Crystal record: LiSnNO (Pca21)

LiSnNO was derived from LiSiNO (Pca21) by replacing Si by Sn.

Method
VASP relaxed the cell in PBEsol, with PBE PAW potentials (Li_sv, N, O, Sn_d), a 520 eV cutoff, Gaussian smearing of 0.02 eV. That geometry also served for the hybrid HSE06@PBE (GPAW) and mBJ (VASP). A copy was also relaxed with the machine-learned potential MACE-MPA-0.

Computing times, on virtual CPUs of a shared server
Method | k-points | One run
PBEsol (VASP) | 5×4×5 | not given
mBJ (VASP) | 5×4×5 | not given
HSE06@PBE (GPAW) | 3×2×3 | 3.5 min on 4 CPUs
MACE-MPA-0 | n/a | under 1 s on 1 CPU
One run is the wall time to compute the 16-atom cell from scratch, at fixed geometry with those k-points, plus any analysis of its bands, orbitals and charges, which differs between methods.

Structure
data_LiSnNO
_symmetry_space_group_name_H-M 'Pca21'
_symmetry_Int_Tables_number 29
_cell_length_a 5.766
_cell_length_b 6.727
_cell_length_c 5.34
_cell_angle_alpha 90
_cell_angle_beta 90
_cell_angle_gamma 90
loop_
_atom_site_label
_atom_site_fract_x
_atom_site_fract_y
_atom_site_fract_z
Li1 0.4057 0.6056 0.496
N1 0.41 0.1216 0.1211
O1 0.414 0.6185 0.1252
Sn1 0.067 0.143 0.0077

Li has 1 N at 2.22 and 3 O at 1.96 to 1.98 Å; Sn has 3 N at 2.07 to 2.09 and 1 O at 1.94 Å.

Properties
Property | Method and value
Band gap (eV) | PBEsol gives 1.50, HSE06@PBE gives 2.82, mBJ gives 2.86
Formation energy (eV/atom) | PBEsol gives −1.007, MACE-MPA-0 gives −0.984
Volume per atom (Å³) | PBEsol gives 12.95, MACE-MPA-0 gives 13.50
Bulk modulus (GPa) | MACE-MPA-0 gives 63
Harmonic-mean electron mass (m_e) | PBEsol gives 0.274, mBJ gives 0.420
Harmonic-mean hole mass (m_e) | mBJ gives 1.24

In PBEsol the gap is direct; the valence edge is mainly O p and N p.

Stability
At 0 K, MACE-MPA-0 finds no imaginary vibration in a supercell of 32 atoms.